Relaxed structures: AlBN2

The outermost plane of Al on both faces of a (11-20) film of AlBN2 was replaced by Sc, Ga or In. The film has 20 atoms in its cell. They relaxed, at the in-plane lattice that an earlier step gave it.

A (11-20) film of AlBN2, about 7 Å thick (on the ordered crystal's own axes), relaxed in PBEsol (Quantum ESPRESSO):
20
Lattice="4.6747 0 0 0 4.942 0 0 0 18.7023" pbc="T T F"
N 0.873 4.11 6.359
Al 4.652 0.722 6.485
N 2.884 0.692 6.839
B 2.18 4.318 6.918
Al 0.009 3.317 7.813
N 0.727 1.649 7.855
B 2.267 1.626 7.975
N 2.767 3.298 7.974
Al 4.636 0.848 9.351
N 2.724 0.893 9.351
N 0.696 4.105 9.351
B 2.234 4.107 9.351
B 2.267 1.626 10.728
N 2.767 3.298 10.728
N 0.727 1.649 10.847
Al 0.009 3.317 10.889
B 2.18 4.318 11.785
N 2.884 0.692 11.863
Al 4.652 0.722 12.217
N 0.873 4.11 12.343

A (11-20) film of AlBN2, about 7 Å thick (on the ordered crystal's own axes), with Sc for the outermost Al, relaxed in PBEsol (Quantum ESPRESSO):
20
Lattice="4.6747 0 0 0 4.942 0 0 0 19.0062" pbc="T T F"
Sc 0.133 0.928 6.278
N 0.873 4.011 6.462
N 2.825 0.689 6.934
B 2.17 4.284 7.068
N 0.701 1.632 8.04
Al 4.673 3.333 7.972
B 2.241 1.59 8.137
N 2.761 3.297 8.134
Al 4.615 0.832 9.503
N 2.717 0.853 9.503
N 0.695 4.1 9.503
B 2.23 4.107 9.503
B 2.241 1.59 10.869
N 2.761 3.297 10.873
N 0.701 1.632 10.966
Al 4.673 3.333 11.035
B 2.17 4.284 11.938
N 2.825 0.689 12.072
N 0.873 4.011 12.544
Sc 0.133 0.928 12.728

A (11-20) film of AlBN2, about 7 Å thick (on the ordered crystal's own axes), with Ga for the outermost Al, relaxed in PBEsol (Quantum ESPRESSO):
20
Lattice="4.6747 0 0 0 4.942 0 0 0 19.0062" pbc="T T F"
N 0.889 4.069 6.5
Ga 4.637 0.72 6.591
N 2.838 0.71 6.978
B 2.184 4.315 7.062
N 0.736 1.658 8.025
Al 0.013 3.316 7.965
B 2.271 1.633 8.125
N 2.777 3.306 8.123
Al 4.64 0.846 9.503
N 2.734 0.894 9.503
N 0.703 4.108 9.503
B 2.24 4.118 9.503
B 2.271 1.633 10.882
N 2.777 3.306 10.883
N 0.736 1.658 10.981
Al 0.013 3.316 11.041
B 2.184 4.315 11.944
N 2.838 0.71 12.029
Ga 4.637 0.72 12.415
N 0.889 4.069 12.507

A (11-20) film of AlBN2, about 7 Å thick (on the ordered crystal's own axes), with In for the outermost Al, relaxed in PBEsol (Quantum ESPRESSO):
20
Lattice="4.6747 0 0 0 4.942 0 0 0 19.0062" pbc="T T F"
In 0.072 0.871 6.269
N 0.919 3.917 6.421
N 2.718 0.727 6.908
B 2.181 4.274 7.036
Al 0.023 3.328 7.972
B 2.243 1.618 8.134
N 0.726 1.668 8.081
N 2.786 3.323 8.125
Al 4.626 0.842 9.503
N 2.739 0.864 9.503
N 0.713 4.122 9.503
B 2.247 4.142 9.503
B 2.243 1.618 10.872
N 0.726 1.668 10.925
N 2.786 3.323 10.881
Al 0.023 3.328 11.034
B 2.181 4.274 11.971
N 2.718 0.727 12.098
N 0.919 3.917 12.586
In 0.072 0.871 12.738
